Relaxed structures: Pb2ZnN2

In Pb2ZnN2, every Zn atom was replaced by Fe, Ni or Cu. Each began in the structure of Pb2ZnN2, and the atoms and the lattice relaxed within its symmetry.

Pb2CuN2 (I4/mmm), unstable to distortion according to a learned potential, relaxed in PBEsol (VASP):
{"group": "I4/mmm", "cell": {"a": 3.721, "c": 11.924}, "sites": [["Cu", "2b", 0, 0, 0.5], ["N", "4e", 0, 0, 0.347], ["Pb", "4e", 0, 0, 0.1482]]}

Pb2CuN2 (I4/mmm), held on the lattice of Pb2ZnN2, relaxed in PBEsol (VASP):
{"group": "I4/mmm", "cell": {"a": 3.883, "c": 11.869}, "sites": [["Cu", "2b", 0, 0, 0.5], ["N", "4e", 0, 0, 0.348], ["Pb", "4e", 0, 0, 0.1511]]}
